Relaxed structures: Na5Cl4Br

Films of Na5Cl4Br with (110) faces were cut to different thicknesses. Each has the bulk's composition, and bare surfaces. Indices refer to the conventional cell of the ordered crystal (C2/m). On the cubic axes of the simpler crystal in which Cl and Br aren't told apart, (110) is of the type {321}. The in-plane lattice was held at the bulk's, and all atoms relaxed.

Na5Cl4Br (C2/m), relaxed in r2SCAN+D4 (our DFT code):
{"group": "C2/m", "cell": {"a": 13.268, "b": 4.001, "c": 9.805, "beta": 119.47}, "sites": [["Br", "2c", 0, 0, 0.5], ["Cl", "4i", 0.0994, 0.5, 0.9018], ["Cl", "4i", 0.2003, 0, 0.2969], ["Na", "2a", 0, 0, 0], ["Na", "4i", 0.1049, 0.5, 0.3944], ["Na", "4i", 0.203, 0, 0.8072]]}

Na5Cl4Br (C2/m), relaxed in LDA (CP2K):
{"group": "C2/m", "cell": {"a": 13.039, "b": 3.933, "c": 9.635, "beta": 119.47}, "sites": [["Br", "2c", 0, 0, 0.5], ["Cl", "4i", 0.0991, 0.5, 0.9011], ["Cl", "4i", 0.201, 0, 0.297], ["Na", "2a", 0, 0, 0], ["Na", "4i", 0.105, 0.5, 0.3942], ["Na", "4i", 0.203, 0, 0.807]]}

The (110) surface of Na5Cl4Br (C2/m), 3.8 Å film, relaxed in HSE06 (our DFT code):
10
Lattice="7.0084 -0.0002 0 -2.3362 8.7485 0 0 0 16.0345" pbc="T T F"
Cl 0.989 0.303 6.603
Cl 4.802 3.286 6.853
Na 3.711 5.692 6.894
Na 2.397 2.356 7.511
Na 5.84 0.624 8.017
Br 1.168 4.998 8.017
Na -0.06 7.641 8.524
Na 5.633 4.304 9.141
Cl 4.543 6.71 9.181
Cl 3.684 0.944 9.432

The (110) surface of Na5Cl4Br (C2/m), 3.8 Å film, relaxed in PBEsol (our DFT code):
10
Lattice="6.9425 0 0 -2.3141 8.6656 0 0 0 16.0345" pbc="T T F"
Cl 0.983 0.207 6.619
Cl 4.77 3.262 6.807
Na 3.735 5.694 6.889
Na 2.353 2.338 7.43
Na 5.786 0.618 8.017
Br 1.157 4.951 8.017
Na -0.039 7.563 8.604
Na 5.522 4.207 9.146
Cl 4.487 6.639 9.228
Cl 3.646 1.029 9.416

The (110) surface of Na5Cl4Br (C2/m), 3.8 Å film, relaxed in r2SCAN (our DFT code):
10
Lattice="6.9531 -0.0006 0 -2.3183 8.679 0 0 0 16.0345" pbc="T T F"
Cl 0.992 0.226 6.599
Cl 4.783 3.256 6.82
Na 3.736 5.695 6.871
Na 2.362 2.342 7.452
Na 5.794 0.618 8.017
Br 1.159 4.958 8.017
Na -0.044 7.574 8.583
Na 5.534 4.221 9.164
Cl 4.488 6.66 9.214
Cl 3.644 1.011 9.435

The (110) surface of Na5Cl4Br (C2/m), 3.8 Å film, relaxed in r2SCAN+D4 (our DFT code):
10
Lattice="6.9288 -0.0007 0 -2.3103 8.6486 0 0 0 16.0345" pbc="T T F"
Cl 0.989 0.199 6.599
Cl 4.772 3.243 6.807
Na 3.745 5.693 6.864
Na 2.347 2.335 7.431
Na 5.774 0.616 8.017
Br 1.155 4.941 8.017
Na -0.038 7.546 8.604
Na 5.493 4.188 9.17
Cl 4.466 6.637 9.227
Cl 3.631 1.034 9.436

The (110) surface of Na5Cl4Br (C2/m), 7.6 Å film, relaxed in HSE06 (our DFT code):
20
Lattice="7.0084 -0.0002 0 -2.3362 8.7485 0 0 0 19.8218" pbc="T T F"
Cl 1.022 0.845 6.435
Na 3.638 5.231 6.728
Cl 4.602 2.964 7.387
Na -0.18 7.575 7.536
Br 1.093 5.084 7.803
Na 5.918 0.708 8.051
Na 2.176 2.301 8.379
Cl 4.55 6.783 8.68
Cl 3.489 0.001 9.534
Na 5.797 4.287 9.494
Cl 0.016 1.871 10.287
Na 2.38 6.333 10.328
Cl 3.627 3.836 11.142
Na -1.008 8.319 11.443
Na 4.595 1.164 11.771
Br 0.075 5.536 12.019
Na 1.349 3.045 12.286
Cl 3.574 7.656 12.434
Na 4.539 5.389 13.094
Cl 2.482 1.027 13.387

The (110) surface of Na5Cl4Br (C2/m), 7.6 Å film, relaxed in PBEsol (our DFT code):
20
Lattice="6.9425 0 0 -2.3141 8.6656 0 0 0 19.8218" pbc="T T F"
Cl 1.017 0.88 6.468
Na 3.628 5.208 6.757
Cl 4.578 2.947 7.415
Na -0.159 7.522 7.525
Br 1.093 5.042 7.826
Na 5.863 0.696 8.075
Na 2.171 2.304 8.442
Cl 4.537 6.74 8.723
Cl 3.467 0.003 9.527
Na 5.754 4.258 9.509
Cl 0.005 1.851 10.295
Na 2.347 6.261 10.313
Cl 3.564 3.78 11.099
Na -1.013 8.215 11.379
Na 4.551 1.158 11.747
Br 0.065 5.478 11.995
Na 1.317 2.997 12.296
Cl 3.523 7.572 12.407
Na 4.472 5.311 13.065
Cl 2.455 0.974 13.353

The (110) surface of Na5Cl4Br (C2/m), 7.6 Å film, relaxed in r2SCAN (our DFT code):
20
Lattice="6.9531 -0.0006 0 -2.3183 8.679 0 0 0 19.8218" pbc="T T F"
Cl 1.03 0.896 6.471
Na 3.639 5.228 6.743
Cl 4.588 2.958 7.401
Na -0.157 7.537 7.525
Br 1.1 5.051 7.824
Na 5.871 0.704 8.07
Na 2.186 2.319 8.458
Cl 4.55 6.757 8.733
Cl 3.473 0.005 9.529
Na 5.763 4.263 9.503
Cl 0.004 1.852 10.293
Na 2.348 6.272 10.319
Cl 3.562 3.778 11.089
Na -1.027 8.216 11.364
Na 4.558 1.152 11.751
Br 0.059 5.485 11.997
Na 1.315 2.998 12.297
Cl 3.523 7.576 12.42
Na 4.473 5.307 13.079
Cl 2.447 0.96 13.351

The (110) surface of Na5Cl4Br (C2/m), 7.6 Å film, relaxed in r2SCAN+D4 (our DFT code):
20
Lattice="6.9288 -0.0007 0 -2.3103 8.6486 0 0 0 19.8218" pbc="T T F"
Cl 1.028 0.903 6.474
Na 3.633 5.22 6.742
Cl 4.577 2.952 7.402
Na -0.15 7.516 7.521
Br 1.099 5.034 7.827
Na 5.85 0.701 8.072
Na 2.182 2.317 8.469
Cl 4.54 6.739 8.742
Cl 3.462 0.006 9.53
Na 5.745 4.25 9.504
Cl 0.003 1.844 10.292
Na 2.338 6.247 10.318
Cl 3.543 3.758 11.079
Na -1.027 8.181 11.353
Na 4.543 1.149 11.749
Br 0.055 5.464 11.995
Na 1.304 2.983 12.301
Cl 3.506 7.546 12.42
Na 4.45 5.277 13.08
Cl 2.436 0.947 13.348

The (110) surface of Na5Cl4Br (C2/m), 7.6 Å film, relaxed in LDA (CP2K):
20
Lattice="6.8094 -0.001 0 -2.271 8.5002 0 0 0 19.8218" pbc="T T F"
Cl 1.017 0.96 6.574
Na 3.583 5.122 6.774
Cl 4.502 2.902 7.49
Na -0.133 7.411 7.514
Br 1.081 4.963 7.868
Na 5.748 0.676 8.124
Na 2.155 2.314 8.583
Cl 4.484 6.626 8.758
Cl 3.415 0.002 9.516
Na 5.652 4.18 9.536
Cl -0.01 1.816 10.306
Na 2.291 6.137 10.286
Cl 3.459 3.691 11.064
Na -1.021 8.004 11.239
Na 4.466 1.141 11.698
Br 0.053 5.355 11.953
Na 1.267 2.907 12.308
Cl 3.441 7.415 12.331
Na 4.36 5.195 13.048
Cl 2.388 0.858 13.248

The (110) surface of Na5Cl4Br (C2/m), 11.4 Å film, relaxed in HSE06 (our DFT code):
30
Lattice="7.0084 -0.0002 0 -2.3362 8.7485 0 0 0 23.6092" pbc="T T F"
Cl 1.112 0.933 6.515
Na 3.666 5.28 6.727
Cl 4.634 3.007 7.343
Na -0.102 7.626 7.533
Br 1.109 5.117 7.747
Na 5.954 0.78 8.03
Na 2.269 2.376 8.529
Cl 4.599 6.838 8.716
Na 5.777 4.249 9.478
Cl 3.581 0.002 9.558
Cl 0.038 1.868 10.305
Na 2.399 6.256 10.295
Cl 3.476 3.735 11.034
Na -1.205 8.184 11.074
Na 4.673 1.248 11.805
Br 0 5.622 11.805
Na 1.205 3.06 12.535
Cl 3.533 7.508 12.575
Cl 2.298 0.627 13.304
Na 4.61 4.988 13.314
Cl 5.764 2.493 14.051
Na 1.232 6.994 14.131
Cl 2.41 4.406 14.893
Na 0.068 0.119 15.08
Na 3.392 1.715 15.579
Br -1.109 6.127 15.863
Na 0.103 3.617 16.076
Cl 2.375 8.237 16.266
Na 3.343 5.963 16.882
Cl 1.225 1.562 17.094

The (110) surface of Na5Cl4Br (C2/m), 11.4 Å film, relaxed in PBEsol (our DFT code):
30
Lattice="6.9425 0 0 -2.3141 8.6656 0 0 0 23.6092" pbc="T T F"
Cl 1.103 0.954 6.559
Na 3.634 5.237 6.755
Cl 4.596 2.975 7.378
Na -0.088 7.564 7.55
Br 1.096 5.061 7.797
Na 5.896 0.761 8.073
Na 2.25 2.367 8.588
Cl 4.563 6.78 8.744
Na 5.721 4.214 9.501
Cl 3.554 0.002 9.58
Cl 0.036 1.855 10.329
Na 2.376 6.192 10.307
Cl 3.437 3.696 11.037
Na -1.188 8.105 11.063
Na 4.629 1.236 11.805
Br 0 5.569 11.805
Na 1.188 3.033 12.546
Cl 3.506 7.441 12.573
Cl 2.279 0.616 13.28
Na 4.567 4.945 13.302
Cl 5.703 2.47 14.029
Na 1.222 6.923 14.108
Cl 2.38 4.358 14.865
Na 0.065 0.105 15.021
Na 3.361 1.711 15.536
Br -1.095 6.077 15.812
Na 0.089 3.573 16.059
Cl 2.347 8.163 16.231
Na 3.309 5.9 16.854
Cl 1.212 1.518 17.05

The (110) surface of Na5Cl4Br (C2/m), 11.4 Å film, relaxed in r2SCAN (our DFT code):
30
Lattice="6.9531 -0.0006 0 -2.3183 8.679 0 0 0 23.6092" pbc="T T F"
Cl 1.104 0.959 6.552
Na 3.644 5.246 6.733
Cl 4.602 2.977 7.371
Na -0.093 7.574 7.546
Br 1.101 5.066 7.789
Na 5.9 0.758 8.07
Na 2.252 2.374 8.588
Cl 4.57 6.789 8.744
Na 5.733 4.221 9.494
Cl 3.551 0.003 9.578
Cl 0.033 1.856 10.325
Na 2.379 6.203 10.305
Cl 3.445 3.701 11.035
Na -1.191 8.117 11.064
Na 4.636 1.237 11.805
Br 0 5.577 11.805
Na 1.19 3.038 12.545
Cl 3.508 7.453 12.574
Cl 2.285 0.619 13.285
Na 4.574 4.95 13.304
Cl 5.72 2.472 14.031
Na 1.22 6.933 14.115
Cl 2.383 4.365 14.865
Na 0.066 0.102 15.021
Na 3.371 1.716 15.54
Br -1.102 6.088 15.82
Na 0.092 3.581 16.063
Cl 2.351 8.176 16.239
Na 3.309 5.907 16.876
Cl 1.214 1.517 17.058

The (110) surface of Na5Cl4Br (C2/m), 11.4 Å film, relaxed in r2SCAN+D4 (our DFT code):
30
Lattice="6.9288 -0.0007 0 -2.3103 8.6486 0 0 0 23.6092" pbc="T T F"
Cl 1.098 0.961 6.557
Na 3.634 5.233 6.733
Cl 4.586 2.966 7.377
Na -0.089 7.549 7.549
Br 1.098 5.046 7.799
Na 5.877 0.752 8.078
Na 2.243 2.368 8.598
Cl 4.554 6.766 8.752
Na 5.712 4.208 9.499
Cl 3.537 0.003 9.585
Cl 0.032 1.85 10.329
Na 2.37 6.181 10.309
Cl 3.432 3.687 11.037
Na -1.186 8.088 11.063
Na 4.619 1.233 11.805
Br 0 5.558 11.805
Na 1.185 3.027 12.546
Cl 3.497 7.427 12.573
Cl 2.278 0.616 13.28
Na 4.558 4.934 13.3
Cl 5.701 2.463 14.024
Na 1.217 6.907 14.11
Cl 2.374 4.348 14.857
Na 0.067 0.098 15.011
Na 3.362 1.715 15.531
Br -1.098 6.069 15.81
Na 0.089 3.566 16.061
Cl 2.342 8.148 16.232
Na 3.295 5.882 16.876
Cl 1.212 1.506 17.052

The (110) surface of Na5Cl4Br (C2/m), 11.4 Å film, relaxed in LDA (CP2K):
30
Lattice="6.8094 -0.001 0 -2.271 8.5002 0 0 0 23.6092" pbc="T T F"
Cl 1.085 1.001 6.68
Na 3.565 5.116 6.798
Cl 4.5 2.896 7.484
Na -0.074 7.437 7.582
Br 1.071 4.962 7.886
Na 5.769 0.713 8.154
Na 2.209 2.336 8.725
Cl 4.485 6.641 8.783
Na 5.612 4.133 9.548
Cl 1.216 8.491 9.626
Na 2.337 6.069 10.326
Cl 0.025 1.818 10.375
Cl 3.363 3.622 11.055
Na -1.155 7.942 11.06
Na 4.54 1.212 11.805
Br -0.001 5.462 11.805
Na 1.154 2.983 12.55
Cl 3.445 7.301 12.554
Cl 2.245 0.607 13.235
Na 4.471 4.854 13.283
Cl 5.592 2.433 13.983
Na 1.197 6.79 14.061
Cl 2.323 4.282 14.826
Na 0.061 0.089 14.884
Na 3.311 1.71 15.456
Br -1.072 5.962 15.723
Na 0.073 3.488 16.027
Cl 2.308 8.028 16.126
Na 3.244 5.807 16.811
Cl 1.185 1.423 16.929

The (110) surface of Na5Cl4Br (C2/m), 15.1 Å film, relaxed in HSE06 (our DFT code):
40
Lattice="7.0084 -0.0002 0 -2.3362 8.7485 0 0 0 27.3965" pbc="T T F"
Cl 1.113 0.946 6.505
Na 3.675 5.279 6.705
Cl 4.639 3.005 7.331
Na -0.102 7.634 7.516
Br 1.111 5.122 7.712
Na 5.961 0.781 8.028
Na 2.27 2.383 8.518
Cl 4.598 6.842 8.696
Cl 3.583 0.008 9.545
Na 5.783 4.251 9.457
Cl 0.048 1.867 10.311
Na 2.385 6.249 10.252
Cl 3.471 3.735 11.009
Na -1.169 8.198 11.072
Na 4.67 1.273 11.786
Br -0.014 5.622 11.759
Cl 3.517 7.516 12.544
Na 1.207 3.073 12.572
Cl 2.356 0.634 13.338
Na 4.572 4.943 13.284
Cl 5.821 2.485 14.059
Na 1.269 6.924 14.112
Na 6.97 0.046 14.825
Cl 2.324 4.352 14.852
Na 3.507 1.846 15.61
Br -1.153 6.246 15.637
Na 0.002 3.669 16.325
Cl 2.37 8.133 16.387
Cl 1.12 1.252 17.086
Na 3.455 5.618 17.145
Cl 4.594 3.111 17.852
Na 0.058 7.617 17.939
Cl 1.243 5.025 18.701
Na 5.907 0.736 18.878
Na 2.216 2.338 19.369
Br 4.73 6.746 19.685
Na -1.065 4.234 19.881
Cl 3.539 0.114 20.065
Na 2.166 6.588 20.692
Cl 0.055 2.174 20.891

The (110) surface of Na5Cl4Br (C2/m), 15.1 Å film, relaxed in PBEsol (our DFT code):
40
Lattice="6.9425 0 0 -2.3141 8.6656 0 0 0 27.3965" pbc="T T F"
Cl 1.105 0.967 6.568
Na 3.647 5.242 6.753
Cl 4.602 2.977 7.382
Na -0.086 7.575 7.554
Br 1.099 5.068 7.777
Na 5.905 0.766 8.089
Na 2.254 2.376 8.592
Cl 4.565 6.786 8.746
Na 5.73 4.218 9.497
Cl 3.558 0.011 9.586
Na 2.362 6.187 10.282
Cl 0.048 1.857 10.352
Cl 3.431 3.694 11.025
Na -1.153 8.12 11.083
Na 4.631 1.263 11.808
Br -0.015 5.568 11.783
Cl 3.487 7.443 12.55
Na 1.194 3.044 12.593
Cl 2.337 0.622 13.339
Na 4.525 4.897 13.287
Cl 5.763 2.467 14.058
Na 1.261 6.858 14.109
Na 6.907 0.045 14.804
Cl 2.299 4.312 14.847
Na 3.47 1.827 15.589
Br -1.142 6.187 15.613
Na -0.003 3.636 16.314
Cl 2.355 8.061 16.371
Cl 1.11 1.232 17.045
Na 3.424 5.568 17.115
Cl 4.542 3.079 17.81
Na 0.056 7.537 17.899
Cl 1.221 4.969 18.65
Na 5.847 0.714 18.804
Na 2.195 2.324 19.308
Br 4.688 6.687 19.619
Na -1.071 4.181 19.843
Cl 3.498 0.112 20.014
Na 2.14 6.513 20.643
Cl 0.053 2.123 20.829

The (110) surface of Na5Cl4Br (C2/m), 15.1 Å film, relaxed in r2SCAN (our DFT code):
40
Lattice="6.9531 -0.0006 0 -2.3183 8.679 0 0 0 27.3965" pbc="T T F"
Cl 1.105 0.969 6.557
Na 3.654 5.248 6.727
Cl 4.606 2.976 7.371
Na -0.091 7.582 7.547
Br 1.103 5.07 7.768
Na 5.907 0.76 8.082
Na 2.254 2.381 8.59
Cl 4.57 6.792 8.741
Na 5.739 4.222 9.487
Cl 3.554 0.01 9.582
Cl 0.043 1.855 10.343
Na 2.365 6.196 10.278
Cl 3.438 3.698 11.023
Na -1.16 8.128 11.078
Na 4.636 1.262 11.806
Br -0.014 5.574 11.778
Cl 3.49 7.454 12.55
Na 1.193 3.047 12.588
Cl 2.339 0.625 13.337
Na 4.535 4.904 13.288
Cl 5.774 2.469 14.06
Na 1.259 6.868 14.108
Na 6.919 0.047 14.809
Cl 2.304 4.318 14.847
Na 3.476 1.831 15.591
Br -1.145 6.199 15.618
Na 0.001 3.645 16.318
Cl 2.356 8.075 16.374
Cl 1.116 1.239 17.053
Na 3.429 5.576 17.118
Cl 4.558 3.084 17.815
Na 0.055 7.551 17.91
Cl 1.224 4.981 18.655
Na 5.858 0.713 18.806
Na 2.206 2.333 19.315
Br 4.691 6.702 19.629
Na -1.068 4.191 19.85
Cl 3.507 0.118 20.025
Na 2.14 6.525 20.67
Cl 0.054 2.125 20.839

The (110) surface of Na5Cl4Br (C2/m), 15.1 Å film, relaxed in r2SCAN+D4 (our DFT code):
40
Lattice="6.9288 -0.0007 0 -2.3103 8.6486 0 0 0 27.3965" pbc="T T F"
Cl 1.097 0.968 6.569
Na 3.643 5.232 6.734
Cl 4.589 2.962 7.384
Na -0.089 7.555 7.556
Br 1.098 5.048 7.785
Na 5.882 0.751 8.097
Na 2.244 2.372 8.606
Cl 4.554 6.768 8.757
Na 5.717 4.206 9.498
Cl 3.539 0.009 9.595
Na 2.355 6.171 10.288
Cl 0.041 1.848 10.354
Cl 3.424 3.682 11.03
Na -1.157 8.097 11.084
Na 4.62 1.257 11.812
Br -0.015 5.553 11.785
Na 1.188 3.035 12.593
Cl 3.477 7.427 12.552
Cl 2.331 0.622 13.338
Na 4.519 4.887 13.289
Cl 5.753 2.461 14.059
Na 1.255 6.844 14.107
Na 6.896 0.047 14.804
Cl 2.297 4.304 14.844
Na 3.464 1.826 15.584
Br -1.14 6.179 15.611
Na 0.002 3.635 16.313
Cl 2.35 8.049 16.366
Cl 1.114 1.236 17.043
Na 3.419 5.56 17.109
Cl 4.545 3.074 17.802
Na 0.057 7.525 17.898
Cl 1.22 4.964 18.64
Na 5.84 0.711 18.79
Na 2.202 2.332 19.3
Br 4.676 6.683 19.612
Na -1.066 4.177 19.841
Cl 3.495 0.12 20.013
Na 2.131 6.5 20.663
Cl 0.058 2.115 20.828
